Relaxed structures: V3Cr

In V3Cr, a fraction x of the V atoms was replaced by Nb. Every composition used one cell of 8 atoms with 6 of these sites, and the atoms and the lattice relaxed.

V3Cr (C2/m), relaxed in PBEsol (our DFT code):
{"group": "C2/m", "cell": {"a": 5.051, "b": 8.276, "c": 2.909, "beta": 125.15}, "sites": [["Cr", "2b", 0, 0.5, 0], ["V", "2a", 0, 0, 0], ["V", "4h", 0, 0.259, 0.5]]}

NbV2Cr (C2/m), relaxed in PBEsol (our DFT code):
{"group": "C2/m", "cell": {"a": 5.223, "b": 8.493, "c": 2.986, "beta": 124.29}, "sites": [["Cr", "2b", 0, 0.5, 0], ["Nb", "2a", 0, 0, 0], ["V", "4h", 0, 0.2634, 0.5]]}

NbV2Cr (C2/m), relaxed in r2SCAN (our DFT code):
{"group": "C2/m", "cell": {"a": 5.167, "b": 8.588, "c": 3.004, "beta": 122.68}, "sites": [["Cr", "2b", 0, 0.5, 0], ["Nb", "2a", 0, 0, 0], ["V", "4h", 0, 0.2655, 0.5]]}

NbV2Cr (C2/m), relaxed in HSE06 (our DFT code):
{"group": "C2/m", "cell": {"a": 5.033, "b": 8.553, "c": 2.997, "beta": 120.5}, "sites": [["Cr", "2b", 0, 0.5, 0], ["Nb", "2a", 0, 0, 0], ["V", "4h", 0, 0.2691, 0.5]]}

Nb2VCr (C2), relaxed in PBEsol (our DFT code):
{"group": "C2", "cell": {"a": 5.263, "b": 8.798, "c": 3.068, "beta": 123.32}, "sites": [["Cr", "2a", 0, 0.5058, 0], ["Nb", "2a", 0, 0.9975, 0], ["Nb", "2b", 0, 0.2617, 0.5], ["V", "2b", 0, 0.735, 0.5]]}

Nb2VCr (C2), relaxed in vdW-DF2 (VASP):
{"group": "C2", "cell": {"a": 5.416, "b": 9.084, "c": 3.158, "beta": 123.32}, "sites": [["Cr", "2a", 0, 0.5069, 0], ["Nb", "2a", 0, 0.9966, 0], ["Nb", "2b", 0, 0.2632, 0.5], ["V", "2b", 0, 0.7333, 0.5]]}

Nb2VCr (C2), relaxed in r2SCAN (our DFT code):
{"group": "C2", "cell": {"a": 5.255, "b": 8.89, "c": 3.089, "beta": 122.38}, "sites": [["Cr", "2a", 0, 0.5064, 0], ["Nb", "2a", 0, 0.9974, 0], ["Nb", "2b", 0, 0.2637, 0.5], ["V", "2b", 0, 0.7325, 0.5]]}

Nb2VCr (C2), relaxed in HSE06 (our DFT code):
{"group": "C2", "cell": {"a": 5.167, "b": 8.833, "c": 3.077, "beta": 120.46}, "sites": [["Cr", "2a", 0, 0.508, 0], ["Nb", "2a", 0, 0.9968, 0], ["Nb", "2b", 0, 0.2674, 0.5], ["V", "2b", 0, 0.7278, 0.5]]}

Nb5VCr2 (C2), relaxed in r2SCAN (our DFT code):
{"group": "C2", "cell": {"a": 5.365, "b": 8.967, "c": 5.619, "beta": 110.39}, "sites": [["Cr", "4c", 0.2461, 0.7532, 0.2463], ["Nb", "2a", 0, 0.513, 0], ["Nb", "2b", 0, 0.0153, 0.5], ["Nb", "2b", 0, 0.4867, 0.5], ["Nb", "4c", 0.2497, 0.2489, 0.2452], ["V", "2a", 0, 0.9808, 0]]}

Nb5VCr2 (C2), relaxed in HSE06 (our DFT code):
{"group": "C2", "cell": {"a": 5.268, "b": 8.945, "c": 5.713, "beta": 110.75}, "sites": [["Cr", "4c", 0.2453, 0.7539, 0.2455], ["Nb", "2a", 0, 0.5169, 0], ["Nb", "2b", 0, 0.0196, 0.5], ["Nb", "2b", 0, 0.4827, 0.5], ["Nb", "4c", 0.2492, 0.2488, 0.2452], ["V", "2a", 0, 0.9756, 0]]}

Nb3Cr (C2/m), relaxed in PBEsol (our DFT code):
{"group": "C2/m", "cell": {"a": 5.483, "b": 8.927, "c": 3.16, "beta": 124.29}, "sites": [["Cr", "2b", 0, 0.5, 0], ["Nb", "2a", 0, 0, 0], ["Nb", "4h", 0, 0.2623, 0.5]]}

Nb3Cr (C2/m), relaxed in vdW-DF2 (VASP):
{"group": "C2/m", "cell": {"a": 5.618, "b": 9.219, "c": 3.256, "beta": 123.76}, "sites": [["Cr", "2b", 0, 0.5, 0], ["Nb", "2a", 0, 0, 0], ["Nb", "4h", 0, 0.2644, 0.5]]}

Nb3Cr (C2/m), relaxed in HSE06 (our DFT code):
{"group": "C2/m", "cell": {"a": 5.352, "b": 9.043, "c": 3.17, "beta": 121.68}, "sites": [["Cr", "2b", 0, 0.5, 0], ["Nb", "2a", 0, 0, 0], ["Nb", "4h", 0, 0.2692, 0.5]]}
